Relaxed structures: CrNbO4

Films of CrNbO4 with (100) faces were cut to different thicknesses. Each has the bulk's composition, and bare surfaces. The in-plane lattice was held at the bulk's, and all atoms relaxed.

CrNbO4 (I-4m2), spin-polarized, relaxed in r2SCAN (VASP):
{"group": "I-4m2", "cell": {"a": 3.899, "c": 9.467}, "sites": [["Cr", "2c", 0, 0.5, 0.25], ["Nb", "2b", 0, 0, 0.5], ["O", "4e", 0, 0, 0.2916], ["O", "4f", 0, 0.5, 0.0385]]}

The (100) surface of CrNbO4 (I-4m2), 3.9 Å film, spin-polarized, relaxed in r2SCAN (VASP):
12
Lattice="3.8993 0 0 0 9.4651 0 0 0 14.9364" pbc="T T F"
O 0 4.234 6.046
O 1.95 1.926 6.385
Cr 0 2.303 6.534
O 1.95 7.717 6.617
O 0 0.372 6.83
Nb 1.95 0.012 7.166
Nb 0 4.745 7.771
O 1.95 5.105 8.106
O 0 2.984 8.32
Cr 1.95 7.036 8.402
O 0 6.658 8.552
O 1.95 8.966 8.89

The (100) surface of CrNbO4 (I-4m2), 5.8 Å film, spin-polarized, relaxed in r2SCAN (VASP):
18
Lattice="3.8993 0 0 0 9.4651 0 0 0 16.8729" pbc="T T F"
O 0 0.29 6.238
O 1.95 1.981 6.208
O 1.95 7.628 6.434
Nb 1.95 9.428 6.548
Cr 0 2.361 6.568
O 0 4.199 6.626
O 0 2.566 8.436
Nb 0 4.764 8.436
O 1.95 5.218 8.436
O 0 6.8 8.436
Cr 1.95 7.129 8.436
O 1.95 9.3 8.436
O 0 4.199 10.247
Cr 0 2.361 10.305
Nb 1.95 9.428 10.325
O 1.95 7.628 10.439
O 0 0.29 10.635
O 1.95 1.981 10.665

The (100) surface of CrNbO4 (I-4m2), 7.7 Å film, spin-polarized, relaxed in r2SCAN (VASP):
24
Lattice="3.8993 0 0 0 9.4651 0 0 0 18.8093" pbc="T T F"
O 1.95 1.919 6.209
O 0 4.23 6.27
O 0 0.311 6.513
Cr 0 2.295 6.476
O 1.95 7.653 6.516
Nb 1.95 9.423 6.855
Nb 0 4.77 7.999
O 1.95 5.15 8.222
O 0 2.765 8.322
O 0 6.741 8.385
Cr 1.95 7.113 8.516
O 1.95 9.154 8.667
O 0 4.421 10.142
Cr 0 2.381 10.293
O 1.95 2.008 10.425
O 1.95 7.497 10.487
O 0 0.417 10.587
Nb 1.95 0.038 10.811
Nb 0 4.69 11.954
O 0 2.921 12.293
O 1.95 5.044 12.296
Cr 1.95 7.028 12.333
O 1.95 8.962 12.539
O 0 6.651 12.601
